Relaxed structures: Pd2B

In Pd2B, one B atom in 8 was replaced by C, Al or Ga. All runs used one cell of 24 atoms, in which the atoms and the lattice relaxed.

Pd2B (Pnnm), relaxed in vdW-DF2 (VASP):
{"group": "Pnnm", "cell": {"a": 4.823, "b": 5.358, "c": 3.251}, "sites": [["B", "2a", 0, 0, 0], ["Pd", "4g", 0.2418, 0.1585, 0.5]]}

C substituting for B in Pd2B (Pnnm), 1 in 8, relaxed in r2SCAN (our DFT code):
{"group": "C2/m", "cell": {"a": 9.297, "b": 12.604, "c": 6.966, "beta": 131.84}, "sites": [["B", "2b", 0, 0.5, 0], ["B", "4g", 0, 0.2504, 0], ["B", "4h", 0, 0.1245, 0.5], ["B", "4h", 0, 0.375, 0.5], ["C", "2a", 0, 0, 0], ["Pd", "4i", 0.0364, 0, 0.3336], ["Pd", "4i", 0.0457, 0.5, 0.3437], ["Pd", "8j", 0.043, 0.2502, 0.3421], ["Pd", "8j", 0.2001, 0.1227, 0.1612], ["Pd", "8j", 0.2012, 0.3744, 0.1565]]}

C substituting for B in Pd2B (Pnnm), 1 in 8, relaxed in PBEsol (our DFT code):
{"group": "C2/m", "cell": {"a": 9.286, "b": 12.475, "c": 6.918, "beta": 132.13}, "sites": [["B", "2b", 0, 0.5, 0], ["B", "4g", 0, 0.2505, 0], ["B", "4h", 0, 0.1246, 0.5], ["B", "4h", 0, 0.3751, 0.5], ["C", "2a", 0, 0, 0], ["Pd", "4i", 0.0381, 0, 0.3337], ["Pd", "4i", 0.047, 0.5, 0.344], ["Pd", "8j", 0.0444, 0.2503, 0.3427], ["Pd", "8j", 0.2006, 0.1225, 0.1603], ["Pd", "8j", 0.2022, 0.3745, 0.156]]}

C substituting for B in Pd2B (Pnnm), 1 in 8, relaxed in vdW-DF2 (VASP):
{"group": "C2/m", "cell": {"a": 9.546, "b": 13.032, "c": 7.206, "beta": 131.47}, "sites": [["B", "2b", 0, 0.5, 0], ["B", "4g", 0, 0.2507, 0], ["B", "4h", 0, 0.1245, 0.5], ["B", "4h", 0, 0.3749, 0.5], ["C", "2a", 0, 0, 0], ["Pd", "4i", 0.0345, 0, 0.3335], ["Pd", "4i", 0.0429, 0.5, 0.3416], ["Pd", "8j", 0.0401, 0.2501, 0.3398], ["Pd", "8j", 0.2002, 0.1233, 0.1634], ["Pd", "8j", 0.2004, 0.3745, 0.1586]]}

C substituting for B in Pd2B (Pnnm), 1 in 8, relaxed in HSE06 (our DFT code):
{"group": "C2/m", "cell": {"a": 9.329, "b": 12.468, "c": 6.962, "beta": 132.05}, "sites": [["B", "2b", 0, 0.5, 0], ["B", "4g", 0, 0.2506, 0], ["B", "4h", 0, 0.1245, 0.5], ["B", "4h", 0, 0.3751, 0.5], ["C", "2a", 0, 0, 0], ["Pd", "4i", 0.0361, 0, 0.333], ["Pd", "4i", 0.0455, 0.5, 0.3435], ["Pd", "8j", 0.0423, 0.2503, 0.3416], ["Pd", "8j", 0.1994, 0.1224, 0.161], ["Pd", "8j", 0.2012, 0.3745, 0.1568]]}

Al substituting for B in Pd2B (Pnnm), 1 in 8, relaxed in r2SCAN (our DFT code):
24
Lattice="-4.5863 5.3452 0 -4.5627 -5.3226 0 4.5745 -0.0113 6.4047" pbc="T T T"
Pd -3.569 -2.932 0.015
Pd -6.033 -1.651 0.015
B -4.682 0.026 0.015
Al -8.207 0.086 0.015
Pd -3.463 1.796 0.015
Pd -5.687 3.598 0.015
B -2.289 -2.481 1.618
Pd -3.497 -0.673 1.6
Pd -1.07 0.766 1.556
Pd -5.836 0.929 1.556
B -2.291 2.472 1.626
Pd -3.489 4.229 1.994
Pd -3.4 -3.634 3.154
B -4.77 0.021 3.158
Pd -1.172 3.41 3.16
Pd -1.16 -1.924 3.274
B -0.195 0.01 3.277
Pd -3.411 1.7 3.281
Pd -3.477 -1.105 4.44
B -2.28 -2.862 4.808
Pd 1.077 -0.684 4.835
B -2.3 2.852 4.816
Pd -1.059 -4.568 4.878
Pd -1.261 0.918 4.879

Al substituting for B in Pd2B (Pnnm), 1 in 8, relaxed in PBEsol (our DFT code):
24
Lattice="-4.5821 5.2959 0 -4.5447 -5.2616 0 4.5634 -0.0172 6.3414" pbc="T T T"
Pd -3.582 -2.853 0.015
Pd -6.024 -1.629 0.015
B -4.672 0.012 0.015
Al -8.125 0.123 0.015
Pd -3.484 1.783 0.015
Pd -5.669 3.574 0.015
Pd -1.065 0.759 1.518
Pd -5.824 0.934 1.541
B -2.279 -2.442 1.603
Pd -3.466 -0.64 1.596
B -2.306 2.43 1.612
Pd -3.489 4.173 1.976
Pd -3.396 -3.6 3.102
B -4.769 0.021 3.134
Pd -1.163 3.36 3.111
B -0.206 0.004 3.237
Pd -1.144 -1.918 3.26
Pd -3.415 1.678 3.269
Pd -3.47 -1.106 4.395
B -2.287 -2.849 4.759
Pd 1.097 -0.657 4.775
Pd -1.261 0.917 4.83
B -2.297 2.837 4.768
Pd -1.047 -4.52 4.853

Al substituting for B in Pd2B (Pnnm), 1 in 8, relaxed in vdW-DF2 (VASP) (doubtful: this method may have relaxed the cell to another structure than the given one):
24
Lattice="-4.7506 5.5432 0 -4.7373 -5.5293 0 4.7439 -0.007 6.6328" pbc="T T T"
Pd -3.658 -3.184 0.015
Pd -6.182 -1.755 0.015
Al -8.956 0.024 0.015
B -4.838 0.047 0.015
Pd -3.51 1.853 0.015
Pd -5.925 3.617 0.015
Pd -3.652 -0.777 1.631
Pd -5.98 0.949 1.627
B -2.39 -2.651 1.682
Pd -1.174 0.821 1.741
B -2.36 2.651 1.692
Pd -3.554 4.493 2.036
B -4.87 0.017 3.248
Pd -3.516 -3.72 3.289
Pd -1.208 -1.955 3.338
Pd -1.214 3.581 3.325
B -0.126 0.01 3.416
Pd -3.522 1.816 3.375
Pd -3.547 -1.043 4.628
Pd -1.168 -4.716 4.922
B -2.353 -2.885 4.972
Pd 1.092 -0.784 5.032
Pd -1.236 0.942 5.037
B -2.397 2.885 4.982

Al substituting for B in Pd2B (Pnnm), 1 in 8, relaxed in HSE06 (our DFT code):
24
Lattice="-4.6241 5.3302 0 -4.5961 -5.3039 0 4.6101 -0.0131 6.3267" pbc="T T T"
Pd -3.594 -2.913 0.015
Pd -6.068 -1.651 0.015
B -4.72 0.025 0.015
Al -8.272 0.111 0.015
Pd -3.487 1.793 0.015
Pd -5.743 3.575 0.015
Pd -5.864 0.931 1.548
B -2.304 -2.466 1.599
Pd -3.524 -0.665 1.582
Pd -1.088 0.764 1.55
B -2.311 2.459 1.609
Pd -3.537 4.193 1.948
Pd -3.422 -3.622 3.1
B -4.787 0.021 3.124
Pd -1.195 3.416 3.114
Pd -1.181 -1.901 3.242
B -0.177 0.008 3.232
Pd -3.436 1.695 3.256
Pd -3.523 -1.124 4.408
B -2.297 -2.858 4.747
Pd -1.074 -4.553 4.806
Pd 1.086 -0.678 4.774
Pd -1.254 0.918 4.808
B -2.318 2.851 4.758

Ga substituting for B in Pd2B (Pnnm), 1 in 8, relaxed in r2SCAN (our DFT code):
{"group": "C2/m", "cell": {"a": 9.308, "b": 12.838, "c": 7.06, "beta": 131.11}, "sites": [["B", "2b", 0, 0.5, 0], ["B", "4g", 0, 0.2571, 0], ["B", "4h", 0, 0.1259, 0.5], ["B", "4h", 0, 0.3728, 0.5], ["Ga", "2a", 0, 0, 0], ["Pd", "4i", 0.0265, 0.5, 0.3296], ["Pd", "4i", 0.0815, 0, 0.3986], ["Pd", "8j", 0.0458, 0.2479, 0.3429], ["Pd", "8j", 0.2011, 0.3779, 0.1547], ["Pd", "8j", 0.2139, 0.1439, 0.1638]]}

Ga substituting for B in Pd2B (Pnnm), 1 in 8, relaxed in PBEsol (our DFT code):
{"group": "C2/m", "cell": {"a": 9.306, "b": 12.698, "c": 7.015, "beta": 131.4}, "sites": [["B", "2b", 0, 0.5, 0], ["B", "4g", 0, 0.2571, 0], ["B", "4h", 0, 0.1261, 0.5], ["B", "4h", 0, 0.3726, 0.5], ["Ga", "2a", 0, 0, 0], ["Pd", "4i", 0.0289, 0.5, 0.3312], ["Pd", "4i", 0.082, 0, 0.3991], ["Pd", "8j", 0.0474, 0.2479, 0.3432], ["Pd", "8j", 0.2022, 0.3779, 0.154], ["Pd", "8j", 0.2151, 0.1442, 0.1631]]}

Ga substituting for B in Pd2B (Pnnm), 1 in 8, relaxed in vdW-DF2 (VASP):
{"group": "C2/m", "cell": {"a": 9.557, "b": 13.292, "c": 7.316, "beta": 130.64}, "sites": [["B", "2b", 0, 0.5, 0], ["B", "4g", 0, 0.2576, 0], ["B", "4h", 0, 0.1255, 0.5], ["B", "4h", 0, 0.3727, 0.5], ["Ga", "2a", 0, 0, 0], ["Pd", "4i", 0.0218, 0.5, 0.3264], ["Pd", "4i", 0.0816, 0, 0.3996], ["Pd", "8j", 0.0439, 0.2473, 0.3425], ["Pd", "8j", 0.1994, 0.3783, 0.1567], ["Pd", "8j", 0.2141, 0.1454, 0.166]]}

Ga substituting for B in Pd2B (Pnnm), 1 in 8, relaxed in HSE06 (our DFT code):
{"group": "C2/m", "cell": {"a": 9.395, "b": 12.681, "c": 7.07, "beta": 131.59}, "sites": [["B", "2b", 0, 0.5, 0], ["B", "4g", 0, 0.2567, 0], ["B", "4h", 0, 0.1263, 0.5], ["B", "4h", 0, 0.3724, 0.5], ["Ga", "2a", 0, 0, 0], ["Pd", "4i", 0.0308, 0.5, 0.3343], ["Pd", "4i", 0.0769, 0, 0.3948], ["Pd", "8j", 0.0458, 0.2478, 0.3427], ["Pd", "8j", 0.2003, 0.3778, 0.1545], ["Pd", "8j", 0.2148, 0.1438, 0.1634]]}
